BaMnNiSb2 (I-4m2)

This crystal was modelled from BaMnNiP2 (I-4m2) by replacing P by Sb.

The geometry is from r2SCAN (our DFT code, 500 eV cutoff) under symmetry constraints. Values from the hybrid HSE06 (our DFT code) follow a separate relaxation.

Computing times, on virtual CPUs of a shared AMD EPYC server
Method | k-points | One run
r2SCAN (our DFT code) | 11×11×11 | 2.9 min on 2 CPUs
r2SCAN (VASP) | 11×11×11 | not given
SCAN (VASP) | 11×11×11 | not given
HSE06 (our DFT code) | 9×9×9 | 2.7 min on 16 CPUs
HISS (our DFT code) | 9×9×9 | 2 min on 16 CPUs
PBEsol+DMFT (w2dynamics) | 8×8×8 | not given
One run is the wall time to compute the 5-atom cell from scratch, at fixed geometry with those k-points, plus any analysis of its bands, orbitals and charges, which differs between methods. DMFT's k-points and times are for primitive cells, which can have fewer atoms, and one run covers its bands and all the iterations of its loop.

The cell's proportions changed by 29% as it relaxed. A machine-learned potential finds that this structure, once disturbed, distorts and gains at least 6 meV per atom. r2SCAN tends to overstate a metal's moments. The formation energy's elemental references include antiferromagnetic fcc Mn. HSE06 tends to make a metal's bands too wide and its moments too large, so a GGA is often nearer to measurement. The density of states is a broadened average over interpolated bands, and can be 20% or more from the value at the Fermi level itself. Bulk BaMnNiSb2 was computed with parallel spins. At its relaxed geometry under PBEsol, the lower of two antiparallel starts ends about 15 meV per magnetic atom lower, so the moment, gap and stability given are not the ground state's. That test may not hold for r2SCAN, which finds much larger moments.

Property | Method and value
Formation energy (eV/atom) | r2SCAN gives −0.587
Spin moment per atom (μB) | r2SCAN gives 0.74, HSE06 gives 1.00
Volume per atom (Å³) | r2SCAN gives 25.18
Density of states at E_F (states/eV per atom) | r2SCAN gives 0.63, HSE06 gives 0.21

It has no band gap in r2SCAN. It has none in HSE06 or HISS either. Local-orbital LDA in the program SIESTA disagrees on the formation energy, giving −0.309 eV/atom. AM05 in the program VASP disagrees on the formation energy, giving −0.404 eV/atom. r2SCAN-L in the program VASP has no result, as it failed a test of convergence. The hybrid HSE06 in the program VASP has no result, as it failed a test of convergence. Dynamical mean-field theory (PBEsol+DMFT in w2dynamics; U = 6 eV and J = 0.76 eV on Mn d; U = 8.5 eV and J = 0.93 eV on Ni d; a static U of 2 eV on Sb p) describes the paramagnet at 600 K. Such results depend on U and J, and some true Mott insulators stay metals. The paramagnet is a bad metal, in which d electrons of Mn scatter too strongly to form quasiparticles, so it has no mass enhancement. It has unscreened d moments of up to 3.5 μB.

At 0 K, r2SCAN finds a vibration that is very soft or unstable.

data_BaMnNiSb2
_symmetry_space_group_name_H-M 'I-4m2'
_symmetry_Int_Tables_number 119
_cell_length_a 4.479
_cell_length_b 4.479
_cell_length_c 12.552
_cell_angle_alpha 90
_cell_angle_beta 90
_cell_angle_gamma 90
loop_
_atom_site_label
_atom_site_fract_x
_atom_site_fract_y
_atom_site_fract_z
Sb1 0 0 0.359
Mn1 0 0.5 0.25
Ni1 0.5 0 0.25
Ba1 0 0 0